Relaxed structures: ZrPtS4

A uniaxial stress strained a sheet of ZrPtS4 along a shortest lattice vector. Positive strain is tensile. The atoms and the rest of the lattice relaxed, so that the only stress is the imposed one.

A sheet of ZrPtS4, -0.8% uniaxial strain along a shortest lattice vector, relaxed in PBE (VASP):
6
Lattice="0 -5.9644 0 3.6033 0 0 0 0 15.8451" pbc="T T F"
S 1.802 -4.919 6.427
S 0 -2.164 6.519
Pt 1.802 -2.982 7.923
Zr 0 0 7.923
S 0 -3.8 9.326
S 1.802 -1.046 9.418

A sheet of ZrPtS4, +0.8% uniaxial strain along a shortest lattice vector, relaxed in PBE (VASP):
6
Lattice="0 -5.9453 0 3.6614 0 0 0 0 15.8451" pbc="T T F"
S 1.831 -4.916 6.437
S 0 -2.171 6.533
Pt 1.831 -2.973 7.923
Zr 0 0 7.923
S 0 -3.774 9.312
S 1.831 -1.03 9.408

A sheet of ZrPtS4, +1.6% uniaxial strain along a shortest lattice vector, relaxed in PBE (VASP):
6
Lattice="0 -5.9356 0 3.6904 0 0 0 0 15.8451" pbc="T T F"
S 1.845 -4.914 6.442
S 0 -2.174 6.54
Pt 1.845 -2.968 7.923
Zr 0 0 7.923
S 0 -3.761 9.305
S 1.845 -1.022 9.403

A sheet of ZrPtS4, +1.6% uniaxial strain along a shortest lattice vector, other dimensions held, relaxed in PBE (VASP):
6
Lattice="0 -5.9549 0 3.6904 0 0 0 0 15.8451" pbc="T T F"
S 1.845 -4.926 6.445
S 0 -2.179 6.543
Pt 1.845 -2.977 7.923
Zr 0 0 7.923
S 0 -3.776 9.302
S 1.845 -1.028 9.4
